Trigonal Ba2PbBr3I3 from first principles

Ba2PbBr3I3 was derived from BaBrI (P-62m) by replacing 33.3% of the Ba by Pb in an ordered pattern, then rearranging the Pb and Ba atoms into a pattern of space group P3.

HSE06: hybrid DFT (VASP), gave the structure
r2SCAN: meta-GGA DFT (VASP), relaxed for itself
PET-OMAD-S: machine-learned potential, relaxed for itself

Computing times, on virtual CPUs of a shared Intel Xeon server
Method | k-points | One run
HSE06 (VASP) | 2×2×2 | 6.9 min on 16 CPUs
r2SCAN (VASP) | 3×3×2 | 5.7 min on 4 CPUs
ωB97X (VASP) | 2×2×1 | 4.3 min on 6 CPUs
PET-OMAD-S | n/a | under 1 s on 1 CPU
One run is the wall time to compute the 18-atom cell from scratch, at fixed geometry with those k-points, plus any analysis of its bands, orbitals and charges, which differs between methods. Semilocal runs correct the energies, forces and stresses of HSE06 (VASP) for a coarse k-mesh, and a single run's time leaves them out.

Spin-orbit coupling is left out of the properties listed below, though the crystal holds I and Pb. The formation energy's elemental references include the Br2 molecule and the I2 molecule. The HSE06 k-mesh is coarse, which can put its gap about 0.05 eV off.

data_Ba2PbBr3I3
_symmetry_space_group_name_H-M 'P3'
_symmetry_Int_Tables_number 143
_cell_length_a 8.613
_cell_length_b 8.613
_cell_length_c 10.156
_cell_angle_alpha 90
_cell_angle_beta 90
_cell_angle_gamma 120
loop_
_atom_site_label
_atom_site_fract_x
_atom_site_fract_y
_atom_site_fract_z
Br1 0.2483 0.2537 0.2451
Br2 0.2565 0.2526 0.7593
I1 0.0121 0.4082 0.0071
I2 0.0013 0.4143 0.4938
Pb1 0 0 0.0295
Ba1 0 0 0.5094
Pb2 0.3333 0.6667 0.2117
Ba2 0.3333 0.6667 0.7415
Ba3 0.6667 0.3333 0.2508
Ba4 0.6667 0.3333 0.7413

Property | HSE06 | r2SCAN | PET-OMAD-S
Band gap (eV) | 3.81 | 3.27 | n/a
Formation energy (eV/atom) | −1.827 | −1.988 | −1.742
Volume per atom (Å³) | 36.25 | 36.10 | 34.05
Bulk modulus (GPa) | n/a | n/a | 30

In HSE06 the gap is indirect; the conduction edge is mainly Pb p. ωB97X typically makes a semiconductor's gap 4.2 eV too wide. The hybrid ωB97X in the program VASP disagrees on the band gap, giving 8.78 eV.

At 0 K, PET-OMAD-S finds no imaginary vibration in a supercell of 72 atoms.